Relaxed structures: Au3Sn2Ge2

Films of Au3Sn2Ge2 with (001) faces were cut to different thicknesses. Each has the bulk's composition, and bare surfaces. Indices refer to the conventional cell of the ordered crystal (C2/m). The in-plane lattice was held at the bulk's, and all atoms relaxed.

Au3Sn2Ge2 (C2/m), relaxed in PBEsol:
{"group": "C2/m", "cell": {"a": 11.689, "b": 4.043, "c": 7.116, "beta": 118.73}, "sites": [["Au", "2a", 0, 0, 0], ["Au", "4i", 0.1374, 0, 0.6352], ["Ge", "4i", 0.237, 0, 0.1077], ["Sn", "4i", 0.0976, 0.5, 0.331]]}

The (001) surface of Au3Sn2Ge2 (C2/m), 6.2 Å film, relaxed in PBEsol:
7
Lattice="4.0422 0 0 -2.0211 5.8452 0 0 0 17.5524" pbc="T T F"
Sn 2.021 2.644 6.905
Ge 0 5.31 7.081
Au 0 0.825 7.71
Au 0 3.42 8.776
Au 2.021 0.17 9.843
Ge 0 1.53 10.472
Sn 2.021 4.196 10.647

The (001) surface of Au3Sn2Ge2 (C2/m), 6.2 Å film, relaxed in r2SCAN:
7
Lattice="3.9614 0 0 -1.9807 6.0821 0 0 0 17.5524" pbc="T T F"
Sn 1.981 2.803 6.833
Ge 0 5.549 7.172
Au 0 0.949 7.637
Au 0 3.559 8.776
Au 1.981 0.086 9.915
Ge 0 1.569 10.38
Sn 1.981 4.315 10.72

The (001) surface of Au3Sn2Ge2 (C2/m), 12.5 Å film, relaxed in PBEsol:
14
Lattice="4.0422 0 0 -2.0211 5.8452 0 0 0 23.7924" pbc="T T F"
Sn 2.021 2.327 6.627
Au 0 0.346 6.931
Ge 0 5.057 7.979
Au 0 2.643 8.668
Ge 0 0.279 9.763
Sn 2.021 3.284 10.519
Au 2.021 0.585 11.392
Au 0 3.831 12.401
Sn 0 1.132 13.273
Ge 2.021 4.136 14.029
Au 2.021 1.772 15.124
Ge 0 5.204 15.813
Au 2.021 4.069 16.861
Sn 0 2.088 17.165

The (001) surface of Au3Sn2Ge2 (C2/m), 12.5 Å film, relaxed in r2SCAN:
14
Lattice="3.9614 0 0 -1.9807 6.0821 0 0 0 23.7924" pbc="T T F"
Sn 1.981 2.051 6.496
Au 0 0.152 6.923
Ge 0 4.998 8.076
Au 0 2.537 8.647
Ge 0 0.084 9.658
Sn 1.981 3.334 10.567
Au 1.981 0.577 11.346
Au 0 4.017 12.447
Sn 0 1.26 13.225
Ge 1.981 4.51 14.135
Au 1.981 2.057 15.146
Ge 0 5.678 15.717
Au 1.981 4.442 16.87
Sn 0 2.544 17.296

The (001) surface of Au3Sn2Ge2 (C2/m), 18.7 Å film, relaxed in PBEsol:
21
Lattice="4.0422 0 0 -2.0211 5.8452 0 0 0 30.0323" pbc="T T F"
Au 2.021 5.786 6.33
Sn 2.021 3.233 7.299
Ge 2.021 0.328 7.838
Au 0 3.91 9.104
Ge 0 1.271 9.408
Au 2.021 0.422 10.983
Sn 2.021 3.308 11.002
Au 0 4.065 12.793
Sn 0 0.922 12.938
Ge 2.021 3.376 14.326
Au 2.021 0.995 15.016
Ge 0 4.459 15.706
Sn 0 1.069 17.094
Au 2.021 3.771 17.239
Au 2.021 1.568 19.05
Sn 0 4.528 19.03
Ge 0 0.719 20.624
Au 2.021 3.926 20.928
Ge 2.021 1.662 22.194
Sn 0 4.602 22.733
Au 0 2.049 23.703
